Relaxed structures: LaZnSbO

Films of LaZnSbO with (100) faces were cut to different thicknesses. Each has the bulk's composition, and bare surfaces. Indices refer to the conventional cell of the ordered crystal (P4/nmm). The in-plane lattice was held at the bulk's, and all atoms relaxed.

LaZnSbO (P4/nmm), relaxed in r2SCAN (VASP):
{"group": "P4/nmm", "origin": 2, "cell": {"a": 4.227, "c": 9.6}, "sites": [["La", "2c", 0.25, 0.25, 0.8798], ["O", "2a", 0.25, 0.75, 0], ["Sb", "2c", 0.25, 0.25, 0.322], ["Zn", "2b", 0.25, 0.75, 0.5]]}

LaZnSbO (P4/nmm), relaxed in PBEsol (VASP):
{"group": "P4/nmm", "origin": 2, "cell": {"a": 4.192, "c": 9.396}, "sites": [["La", "2c", 0.25, 0.25, 0.8781], ["O", "2a", 0.25, 0.75, 0], ["Sb", "2c", 0.25, 0.25, 0.318], ["Zn", "2b", 0.25, 0.75, 0.5]]}

The (100) surface of LaZnSbO (P4/nmm), 4.2 Å film, relaxed in r2SCAN (VASP):
8
Lattice="4.2263 0 0 0 9.6026 0 0 0 15.0959" pbc="T T F"
Sb 0 3.48 5.923
Zn 2.113 4.737 6.798
O 2.113 9.05 6.769
La 0 8.177 7.287
La 2.113 1.426 7.809
O 0 0.553 8.327
Zn 0 4.866 8.298
Sb 2.113 6.123 9.173

The (100) surface of LaZnSbO (P4/nmm), 4.2 Å film, relaxed in PBEsol (VASP):
8
Lattice="4.1918 0 0 0 9.3965 0 0 0 15.0959" pbc="T T F"
Sb 0 3.4 5.908
Zn 2.096 4.676 6.79
O 2.096 8.848 6.772
La 0 7.98 7.278
La 2.096 1.417 7.818
O 0 0.549 8.324
Zn 0 4.72 8.306
Sb 2.096 5.996 9.188

The (100) surface of LaZnSbO (P4/nmm), 6.3 Å film, relaxed in r2SCAN (VASP):
12
Lattice="4.2263 0 0 0 9.6026 0 0 0 17.1918" pbc="T T F"
Sb 0 3.18 6.202
La 0 8.633 6.661
O 2.113 9.482 6.677
Zn 2.113 4.525 6.82
O 0 0.175 8.596
La 2.113 1.365 8.596
Zn 0 4.544 8.596
Sb 2.113 6.575 8.596
Zn 2.113 4.525 10.372
La 0 8.633 10.531
O 2.113 9.482 10.514
Sb 0 3.18 10.99

The (100) surface of LaZnSbO (P4/nmm), 6.3 Å film, relaxed in PBEsol (VASP):
12
Lattice="4.1918 0 0 0 9.3965 0 0 0 17.1918" pbc="T T F"
Sb 0 3.075 6.202
La 0 8.447 6.669
O 2.096 9.292 6.689
Zn 2.096 4.429 6.839
O 0 0.179 8.596
La 2.096 1.359 8.596
Zn 0 4.425 8.596
Sb 2.096 6.47 8.596
Zn 2.096 4.429 10.353
La 0 8.447 10.522
O 2.096 9.292 10.503
Sb 0 3.075 10.989

The (100) surface of LaZnSbO (P4/nmm), 8.4 Å film, relaxed in r2SCAN (VASP):
16
Lattice="4.2263 0 0 0 9.6026 0 0 0 19.2877" pbc="T T F"
Sb 0 3.002 6.255
La 0 8.53 6.714
O 2.113 9.401 6.684
Zn 2.113 4.373 6.761
Zn 0 4.624 8.491
Sb 2.113 6.442 8.476
O 0 0.029 8.648
La 2.113 1.228 8.551
O 2.113 9.573 10.64
La 0 8.374 10.736
Sb 0 3.16 10.812
Zn 2.113 4.978 10.797
Zn 0 5.229 12.526
O 0 0.201 12.604
La 2.113 1.072 12.573
Sb 2.113 6.601 13.033

The (100) surface of LaZnSbO (P4/nmm), 8.4 Å film, relaxed in PBEsol (VASP):
16
Lattice="4.1918 0 0 0 9.3965 0 0 0 19.2877" pbc="T T F"
Sb 0 2.921 6.28
La 0 8.373 6.719
O 2.096 9.232 6.699
Zn 2.096 4.307 6.786
Zn 0 4.533 8.517
Sb 2.096 6.358 8.491
La 2.096 1.234 8.582
O 0 0.042 8.656
O 2.096 9.355 10.631
La 0 8.162 10.706
Sb 0 3.038 10.797
Zn 2.096 4.863 10.771
Zn 0 5.09 12.501
O 0 0.165 12.589
La 2.096 1.023 12.569
Sb 2.096 6.475 13.008
